Relaxed structures: LiCaGaF6

One point defect at a time was put into LiCaGaF6: F vacancy; F interstitial; O interstitial. The perfect cell has 27 atoms. Its lattice was held, and the atoms relaxed.

LiCaGaF6 (P312), relaxed in PBEsol:
{"group": "P312", "cell": {"a": 5.08, "c": 4.878}, "sites": [["Ca", "1d", "1/3", "2/3", 0.5], ["F", "6l", 0.3502, 0.0318, 0.7805], ["Ga", "1e", "2/3", "1/3", 0], ["Li", "1a", 0, 0, 0]]}

LiCaGaF6 (P312), relaxed in r2SCAN:
{"group": "P312", "cell": {"a": 5.062, "c": 4.889}, "sites": [["Ca", "1d", "1/3", "2/3", 0.5], ["F", "6l", 0.3501, 0.0331, 0.7817], ["Ga", "1e", "2/3", "1/3", 0], ["Li", "1a", 0, 0, 0]]}

A neutral F vacancy in LiCaGaF6 (P312), 27-atom cell, spin-polarized, relaxed in HSE06:
26
Lattice="5.0958 0 4.9122 -2.5479 4.4131 4.9122 -2.5479 -4.4131 4.9122" pbc="T T T"
F -0.676 -1.498 3.879
F -0.993 1.364 3.893
Ga 2.521 1.381 4.773
Li -2.527 -4.359 4.92
Ga 0.032 -2.921 4.917
Li -0.135 -0.021 5.125
F -1.519 -2.986 6.012
F 0.777 -1.528 5.97
F -1.787 0.133 6.025
F 3.476 0.149 5.995
F 0.926 1.318 5.981
F -1.791 2.852 5.997
Ca 0.091 2.882 7.303
Ca -2.666 -1.507 7.356
Ca 2.598 -1.414 7.374
F 1.677 -2.967 8.727
F -0.8 -1.524 8.684
F 1.854 2.878 8.749
F -3.363 0.177 8.765
F 1.69 0.174 8.763
F -0.953 1.467 8.756
Li -0.019 -0.059 9.773
Ga 2.522 1.485 9.85
F 0.638 -1.613 10.823
F -1.697 0.152 10.889
F 0.967 1.43 10.898

A neutral F vacancy in LiCaGaF6 (P312), 27-atom cell, spin-polarized, relaxed in PBEsol:
26
Lattice="5.0802 0 4.8784 -2.5401 4.3995 4.8784 -2.5401 -4.3995 4.8784" pbc="T T T"
F -0.688 -1.492 3.844
F -0.98 1.354 3.86
Ga 2.513 1.382 4.73
Li -2.516 -4.35 4.888
Ga 0.029 -2.915 4.886
Li -0.135 -0.023 5.072
F 0.782 -1.515 5.934
F 0.918 1.306 5.948
F -1.516 -2.984 5.996
F -1.78 0.125 5.998
F 3.47 0.145 5.96
F -1.78 2.853 5.971
Ca -2.666 -1.506 7.304
Ca 2.585 -1.402 7.321
Ca 0.099 2.863 7.25
F -0.806 -1.507 8.607
F 1.685 -2.961 8.651
F -3.358 0.163 8.7
F 1.678 0.175 8.689
F -0.943 1.461 8.686
F 1.852 2.881 8.68
Li -0.02 -0.049 9.709
Ga 2.515 1.481 9.788
F 0.638 -1.595 10.756
F -1.685 0.144 10.829
F 0.951 1.425 10.834

A neutral F vacancy in LiCaGaF6 (P312), 27-atom cell, spin-polarized, relaxed in r2SCAN:
26
Lattice="5.0621 0 4.889 -2.5311 4.3839 4.889 -2.5311 -4.3839 4.889" pbc="T T T"
F -0.675 -1.484 3.854
F -0.977 1.339 3.88
Ga 2.494 1.364 4.736
Li -2.504 -4.333 4.9
Ga 0.031 -2.904 4.89
Li -0.129 -0.021 5.089
F 0.771 -1.514 5.946
F -1.513 -2.974 5.987
F -1.771 0.126 6.01
F 3.462 0.161 5.972
F 0.924 1.306 5.96
F -1.779 2.843 5.983
Ca -2.669 -1.508 7.315
Ca 2.575 -1.393 7.34
Ca 0.098 2.875 7.281
F -0.798 -1.513 8.628
F 1.669 -2.955 8.68
F -3.347 0.169 8.718
F 1.668 0.181 8.718
F -0.939 1.449 8.708
F 1.864 2.871 8.707
Li -0.023 -0.054 9.724
Ga 2.508 1.474 9.816
F 0.624 -1.595 10.762
F -1.674 0.15 10.839
F 0.949 1.417 10.854

A neutral F interstitial in LiCaGaF6 (P312), 27-atom cell, spin-polarized, relaxed in HSE06:
28
Lattice="5.0958 0 4.9122 -2.5479 4.4131 4.9122 -2.5479 -4.4131 4.9122" pbc="T T T"
F -0.022 -1.318 2.462
F -1.014 1.334 3.719
F 1.686 0.186 3.903
F -0.977 -1.486 4.234
Li 0.001 0.069 5.018
Ga -0.027 -2.943 5.052
F -1.615 2.927 5.603
F 3.365 0.186 5.934
F -1.739 0.295 6.025
F 0.965 1.465 6.008
F -1.578 -3.079 6.118
F 0.715 -1.541 6.087
Ca 2.607 -1.452 7.352
Ca -2.57 -1.411 7.375
Ca -0.103 2.961 7.397
F 1.539 -2.948 8.741
F 1.665 0.138 8.703
F -3.401 0.295 8.724
F 1.789 2.872 8.662
F -0.782 -1.5 8.784
F -1.032 1.463 8.868
Li 2.503 -4.344 9.731
Ga 2.53 1.47 9.697
Ga -0.022 -2.884 9.831
Li -0.022 0.031 9.831
F 0.988 1.463 10.794
F 0.738 -1.5 10.877
F -1.709 0.138 10.958

A neutral F interstitial in LiCaGaF6 (P312), 27-atom cell, spin-polarized, relaxed in PBEsol:
28
Lattice="5.0802 0 4.8784 -2.5401 4.3995 4.8784 -2.5401 -4.3995 4.8784" pbc="T T T"
F -0.022 -1.355 2.445
F -1.004 1.338 3.676
F 1.669 0.19 3.871
F -0.987 -1.465 4.234
Ga -0.013 -2.943 5.036
Li 0.017 0.081 4.99
F -1.597 2.934 5.535
F 3.367 0.19 5.898
F -1.723 0.301 5.992
F 0.954 1.478 5.981
F -1.58 -3.062 6.094
F 0.741 -1.533 6.054
Ca 2.653 -1.454 7.292
Ca -2.562 -1.391 7.324
Ca -0.157 2.945 7.356
F 1.663 0.111 8.618
F 1.755 2.867 8.594
F 1.542 -2.921 8.666
F -0.789 -1.48 8.713
F -3.401 0.301 8.656
F -1.015 1.43 8.809
Ga 2.509 1.456 9.612
Li 2.479 -4.318 9.658
Ga -0.022 -2.863 9.763
Li -0.022 0.017 9.763
F 0.971 1.43 10.717
F 0.745 -1.48 10.814
F -1.707 0.111 10.909

A neutral F interstitial in LiCaGaF6 (P312), 27-atom cell, spin-polarized, relaxed in r2SCAN:
28
Lattice="5.0621 0 4.889 -2.5311 4.3839 4.889 -2.5311 -4.3839 4.889" pbc="T T T"
F -0.022 -1.34 2.451
F -1 1.31 3.688
F 1.66 0.184 3.886
F -0.987 -1.462 4.241
Ga -0.023 -2.927 5.042
Li 0.008 0.074 5.003
F -1.588 2.922 5.55
F 3.358 0.184 5.904
F -1.716 0.31 6.008
F 0.958 1.458 5.992
F -1.575 -3.074 6.103
F 0.711 -1.522 6.072
Ca -2.553 -1.392 7.34
Ca 2.619 -1.447 7.315
Ca -0.131 2.937 7.365
F 1.645 0.126 8.649
F 1.776 2.862 8.607
F 1.529 -2.926 8.687
F -0.782 -1.479 8.741
F -3.39 0.31 8.671
F -1.018 1.442 8.834
Ga 2.51 1.457 9.638
Li 2.479 -4.31 9.676
Ga -0.022 -2.861 9.784
Li -0.022 0.026 9.784
F 0.974 1.442 10.734
F 0.739 -1.479 10.828
F -1.689 0.126 10.919

A neutral O interstitial in LiCaGaF6 (P312), 27-atom cell, relaxed in HSE06:
28
Lattice="5.0958 0 4.9122 -2.5479 4.4131 4.9122 -2.5479 -4.4131 4.9122" pbc="T T T"
F -1.043 0.92 2.786
F 1.677 0.27 3.737
F -0.686 -1.481 3.872
O -0.833 1.578 4.034
Ga 0.042 -2.88 4.907
Li 0.087 0.041 5.016
Ga -2.553 1.564 4.973
F 3.34 0.054 5.693
F -1.537 -2.928 5.934
F 0.764 -1.496 6
F 1.071 1.468 5.992
F -1.816 2.969 6.003
F -1.665 0.271 6.06
Ca -2.485 -1.359 7.319
Ca 2.606 -1.342 7.366
Ca 0.031 3.017 7.367
F 1.598 -2.921 8.668
F -0.682 -1.445 8.72
F -3.344 0.227 8.728
F 1.869 2.892 8.713
F 1.756 0.212 8.822
F -0.931 1.49 8.77
Li 2.582 -4.332 9.728
Ga 0.025 -2.873 9.732
Li 0.026 0.054 9.832
F 0.786 -1.521 10.826
F -1.679 0.193 10.87
F 0.992 1.473 10.932

A neutral O interstitial in LiCaGaF6 (P312), 27-atom cell, relaxed in PBEsol:
28
Lattice="5.0802 0 4.8784 -2.5401 4.3995 4.8784 -2.5401 -4.3995 4.8784" pbc="T T T"
F -1.06 0.918 2.733
F 1.664 0.261 3.7
F -0.683 -1.463 3.84
O -0.819 1.574 4.012
Ga 0.044 -2.872 4.876
Ga -2.54 1.558 4.942
Li 0.082 0.035 4.983
F 3.333 0.044 5.661
F -1.542 -2.922 5.901
F 0.769 -1.488 5.975
F -1.65 0.265 6.04
F 1.057 1.464 5.96
F -1.802 2.974 5.973
Ca -2.487 -1.363 7.269
Ca 2.601 -1.337 7.322
Ca 0.034 3.007 7.319
F 1.601 -2.916 8.598
F -0.686 -1.431 8.644
F 1.863 2.892 8.641
F -3.336 0.222 8.654
F -0.914 1.486 8.704
F 1.745 0.202 8.755
Ga 0.02 -2.861 9.659
Li 0.027 0.059 9.764
F 0.783 -1.506 10.756
F -1.667 0.183 10.807
F 0.984 1.469 10.87
Li 0.04 0.08 14.537

A neutral O interstitial in LiCaGaF6 (P312), 27-atom cell, relaxed in r2SCAN:
28
Lattice="5.0621 0 4.889 -2.5311 4.3839 4.889 -2.5311 -4.3839 4.889" pbc="T T T"
F -1.063 0.915 2.746
F 1.651 0.268 3.704
F -0.673 -1.455 3.86
O -0.816 1.563 4.027
Ga 0.043 -2.863 4.891
Li 0.086 0.032 4.994
Ga -2.535 1.555 4.958
F 3.325 0.043 5.651
F -1.539 -2.918 5.907
F 0.759 -1.486 5.989
F 1.064 1.446 5.968
F -1.811 2.969 5.984
F -1.638 0.28 6.055
Ca -2.478 -1.358 7.283
Ca 2.599 -1.317 7.335
Ca 0.033 2.989 7.334
F 1.593 -2.907 8.61
F -0.679 -1.423 8.669
F -3.326 0.229 8.677
F -0.913 1.476 8.734
F 1.87 2.875 8.659
F 1.737 0.205 8.79
Ga 0.023 -2.853 9.672
Li 0.026 0.056 9.791
F 0.778 -1.506 10.772
F -1.663 0.181 10.825
F 0.979 1.459 10.893
Li 0.038 0.082 14.56
